SrAuS2 (R-3m)

This crystal was built from BaAuO2 (R-3m) by replacing Ba by Sr, then replacing O by S.

r2SCAN: meta-GGA DFT (our DFT code), gave the structure
HSE06: hybrid DFT (our DFT code), relaxed for itself
PBEsol: plane-wave DFT (our DFT code), relaxed for itself
MACE-MPA-0: machine-learned potential, relaxed for itself

Computing times, on virtual CPUs of a shared AMD EPYC server
Method | k-points | One run
r2SCAN (our DFT code) | 9×9×9 | 51 s on 1 CPU
r2SCAN (VASP) | 9×9×9 | not given
PBEsol (our DFT code) | 9×9×9 | 33 s on 1 CPU
HSE06 (our DFT code) | 7×7×7 | 46 s on 4 CPUs
MACE-MPA-0 | n/a | under 1 s on 1 CPU
One run is the wall time to compute the 4-atom cell from scratch, at fixed geometry with those k-points, plus any analysis of its bands, orbitals and charges, which differs between methods.

A machine-learned potential finds that this structure, once disturbed, distorts and gains at least 179 meV per atom. The formation energy's elemental references include the S8 molecule. The Fermi velocity is from interpolated bands, which at times puts it 10 to 20% too low. HSE06 tends to make a metal's bands too wide and its moments too large, so a GGA is often nearer to measurement. The density of states is a broadened average over interpolated bands, and can be 20% or more from the value at the Fermi level itself. A review of the runs doubts the volume per atom and formation energy, as the cell's symmetry or starting geometry may have kept it from a lower structure.

The crystal is trigonal (R-3m). Its primitive cell in extended XYZ format, in Å:
4
Lattice="2.3137 4.0074 0 -2.3137 4.0074 0 0 -2.6716 7.1373" pbc="T T T"
S 0 2.672 1.336
S 0 2.672 5.802
Sr 0 0 0
Au 0 2.672 3.569

Formation energy (eV/atom): r2SCAN gives −0.985, HSE06 gives −0.844, PBEsol gives −0.818, MACE-MPA-0 gives −0.876
Volume per atom (Å³): r2SCAN gives 33.09, HSE06 gives 33.56, PBEsol gives 32.45, MACE-MPA-0 gives 35.09
Bulk modulus (GPa): MACE-MPA-0 gives 18
Density of states at E_F (states/eV per atom): r2SCAN gives 1.31, HSE06 gives 1.12, PBEsol gives 1.13
Highest phonon at Γ (cm⁻¹): HSE06 gives 384, PBEsol gives 389, MACE-MPA-0 gives 326
Mean Fermi velocity (10⁵ m/s): r2SCAN gives 1.7, HSE06 gives 1.9, PBEsol gives 1.9

It has no band gap in r2SCAN, and the states at the Fermi level are mainly S p and Au d. It has none in HSE06 either.

At 0 K, r2SCAN finds almost no stiffness against one strain.